Relaxed structures: CoAl3

One point defect at a time was put into CoAl3: Al vacancy (13-fold site); Al vacancy (12-fold site). The perfect cell has 24 atoms. Its lattice was held, and the atoms relaxed.

CoAl3 (Cmcm), relaxed in r2SCAN:
{"group": "Cmcm", "cell": {"a": 2.895, "b": 9.287, "c": 8.06}, "sites": [["Al", "4c", 0, 0.0447, 0.75], ["Al", "8f", 0, 0.3621, 0.5405], ["Co", "4c", 0, 0.2412, 0.25]]}

CoAl3 (Cmcm), relaxed in PBEsol:
{"group": "Cmcm", "cell": {"a": 2.943, "b": 9.239, "c": 8.029}, "sites": [["Al", "4c", 0, 0.0463, 0.75], ["Al", "8f", 0, 0.3615, 0.5417], ["Co", "4c", 0, 0.2405, 0.25]]}

CoAl3 (Cmcm), relaxed in r2SCAN+rVV10:
{"group": "Cmcm", "cell": {"a": 2.888, "b": 9.278, "c": 8.048}, "sites": [["Al", "4c", 0, 0.0446, 0.75], ["Al", "8f", 0, 0.3622, 0.5403], ["Co", "4c", 0, 0.2413, 0.25]]}

A neutral Al vacancy (13-fold site) in CoAl3 (Cmcm), 24-atom cell, relaxed in r2SCAN:
{"group": "Amm2", "cell": {"a": 8.06, "b": 8.684, "c": 9.287}, "sites": [["Al", "2b", 0.5, 0, 0.3785], ["Al", "4c", 0.2051, 0, 0.971], ["Al", "4c", 0.2917, 0, 0.6959], ["Al", "4d", 0, 0.1776, 0.7917], ["Al", "4e", 0.5, 0.1692, 0.8795], ["Al", "8f", 0.2025, 0.1584, 0.469], ["Al", "8f", 0.2836, 0.1658, 0.1925], ["Co", "2a", 0, 0, 0.5949], ["Co", "2b", 0.5, 0, 0.0941], ["Co", "4d", 0, 0.1723, 0.0679], ["Co", "4e", 0.5, 0.1681, 0.594]]}

A neutral Al vacancy (13-fold site) in CoAl3 (Cmcm), 24-atom cell, relaxed in PBEsol:
{"group": "Amm2", "cell": {"a": 8.029, "b": 8.829, "c": 9.239}, "sites": [["Al", "2b", 0.5, 0, 0.3797], ["Al", "4c", 0.2026, 0, 0.9708], ["Al", "4c", 0.2935, 0, 0.6957], ["Al", "4d", 0, 0.179, 0.7914], ["Al", "4e", 0.5, 0.1698, 0.8805], ["Al", "8f", 0.2007, 0.1569, 0.4692], ["Al", "8f", 0.2845, 0.1654, 0.1914], ["Co", "2a", 0, 0, 0.5973], ["Co", "2b", 0.5, 0, 0.0937], ["Co", "4d", 0, 0.1733, 0.0672], ["Co", "4e", 0.5, 0.1685, 0.5944]]}

A neutral Al vacancy (13-fold site) in CoAl3 (Cmcm), 24-atom cell, relaxed in r2SCAN+rVV10:
{"group": "Amm2", "cell": {"a": 8.048, "b": 8.664, "c": 9.278}, "sites": [["Al", "2b", 0.5, 0, 0.3785], ["Al", "4c", 0.2055, 0, 0.9708], ["Al", "4c", 0.2916, 0, 0.6959], ["Al", "4d", 0, 0.1776, 0.7918], ["Al", "4e", 0.5, 0.1692, 0.8793], ["Al", "8f", 0.2025, 0.1584, 0.4689], ["Al", "8f", 0.2834, 0.1657, 0.1926], ["Co", "2a", 0, 0, 0.5949], ["Co", "2b", 0.5, 0, 0.094], ["Co", "4d", 0, 0.1719, 0.0682], ["Co", "4e", 0.5, 0.1681, 0.5939]]}

A neutral Al vacancy (12-fold site) in CoAl3 (Cmcm), 24-atom cell, spin-polarized, relaxed in r2SCAN:
23
Lattice="4.3422 4.6434 0 -4.3422 4.6434 0 0 0 8.0595" pbc="T T T"
Al -2.895 5.893 0.331
Al -0.04 5.905 0.305
Al 2.934 5.905 0.305
Co 1.447 6.844 1.895
Co 0.002 2.256 2.026
Al 1.447 4.27 2.033
Co -1.449 6.9 2.026
Al -1.474 4.198 2.089
Al 0.026 8.841 2.089
Al -2.895 5.899 3.707
Al 0.103 6.115 3.746
Al 2.792 6.115 3.746
Al 0.022 3.398 4.367
Al 2.873 3.398 4.367
Al 0.026 0.332 5.984
Co 1.447 2.333 6.023
Al -1.474 4.976 5.984
Al 1.447 5.113 6.047
Co -1.392 2.378 6.065
Co -0.056 7.021 6.065
Al -2.895 3.314 7.699
Al 0.018 3.341 7.725
Al 2.876 3.341 7.725

A neutral Al vacancy (12-fold site) in CoAl3 (Cmcm), 24-atom cell, spin-polarized, relaxed in PBEsol:
23
Lattice="4.4145 4.6196 0 -4.4145 4.6196 0 0 0 8.0292" pbc="T T T"
Al -2.943 5.858 0.335
Al -0.048 5.874 0.31
Al 2.991 5.874 0.31
Co 1.472 6.8 1.878
Co 0.006 2.234 2.022
Al 1.472 4.235 2.021
Co -1.478 6.854 2.022
Al -1.499 4.161 2.091
Al 0.027 8.781 2.091
Al -2.943 5.872 3.689
Al 0.114 6.1 3.725
Al 2.829 6.1 3.725
Al 0.024 3.385 4.352
Al 2.919 3.385 4.352
Al 0.029 0.338 5.957
Co 1.472 2.33 5.993
Co -1.405 2.372 6.044
Al -1.501 4.958 5.957
Al 1.472 5.103 6.031
Co -0.066 6.992 6.044
Al -2.943 3.286 7.663
Al 0.022 3.321 7.695
Al 2.921 3.321 7.695

A neutral Al vacancy (12-fold site) in CoAl3 (Cmcm), 24-atom cell, spin-polarized, relaxed in r2SCAN+rVV10:
23
Lattice="4.3322 4.6388 0 -4.3322 4.6388 0 0 0 8.0483" pbc="T T T"
Al -2.888 5.886 0.328
Al -0.039 5.898 0.304
Al 2.927 5.898 0.304
Co 1.444 6.838 1.893
Co 0.003 2.254 2.023
Al 1.444 4.267 2.03
Co -1.447 6.893 2.023
Al -1.47 4.195 2.088
Al 0.026 8.834 2.088
Al -2.888 5.89 3.704
Al 0.102 6.108 3.741
Al 2.786 6.108 3.741
Al 0.021 3.396 4.359
Al 2.867 3.396 4.359
Al 0.027 0.331 5.974
Co 1.444 2.332 6.015
Al -1.471 4.97 5.974
Al 1.444 5.105 6.039
Co -1.389 2.376 6.056
Co -0.055 7.015 6.056
Al -2.888 3.312 7.69
Al 0.018 3.338 7.716
Al 2.87 3.338 7.716
